Relaxed structures: In4PAs3

The amount of Sn in In4PAs3 was varied, by putting it in place of one As atom (site 2 of 3) in cells of 32 and 16 atoms. In each cell the atoms and the lattice relaxed.

Sn substituting for As (site 2 of 3) in In4PAs3 (Cmm2), 8.33% Sn, relaxed in PBE:
32
Lattice="0.0006 -8.7314 -4.3671 6.1714 -0.0229 -8.6894 6.1707 0.0223 8.6889" pbc="T T T"
P 6.163 -6.591 -8.678
In 7.667 -4.457 -8.72
As 6.186 -2.236 -8.712
In 4.647 -6.552 -6.556
As 3.103 -4.36 -6.535
In 4.666 -2.188 -6.499
In 7.768 -8.721 -4.362
As 6.188 -6.551 -4.362
In 7.697 -4.337 -4.362
P 6.173 -2.217 -4.375
In 7.594 -0.04 -4.373
In 4.646 -6.551 -2.167
As 3.127 -4.344 -2.161
As 9.222 -4.347 -2.153
In 4.705 -2.189 -2.225
In 10.813 -2.185 -2.222
As 3.13 -0.032 -2.24
As 9.221 -0.023 -2.245
In 10.757 -6.531 -2.064
In 7.606 -8.69 -0.004
P 6.163 -6.52 -0.046
In 7.655 -4.376 0.017
As 6.177 -2.151 0.017
In 1.645 -0.082 -0.021
In 4.584 -6.55 2.026
As 3.073 -4.341 2.137
In 4.669 -2.184 2.236
As 3.105 -0.014 2.224
As 9.244 -0.006 2.238
Sn 6.181 -6.536 4.325
In 7.73 -4.222 4.355
P 6.178 -2.126 4.36

Sn substituting for As (site 2 of 3) in In4PAs3 (Cmm2), 16.7% Sn, relaxed in PBE:
16
Lattice="6.212 -0.0008 0 0 0 -8.6865 -0.0011 8.795 -4.3432" pbc="T T T"
In 4.716 6.595 -10.812
As 3.114 8.753 -10.773
Sn 0.045 2.195 -8.686
In 1.576 4.532 -8.687
P 0.013 6.619 -8.686
In 1.417 8.794 -8.686
In 4.716 6.595 -6.561
As 3.114 8.753 -6.6
As 3.113 4.438 -6.475
In 4.586 2.197 -6.404
P 6.206 2.193 -4.343
In 1.477 4.354 -4.343
As 0.02 6.584 -4.343
In 1.66 8.709 -4.343
In 4.586 2.197 -2.282
As 3.113 4.438 -2.212
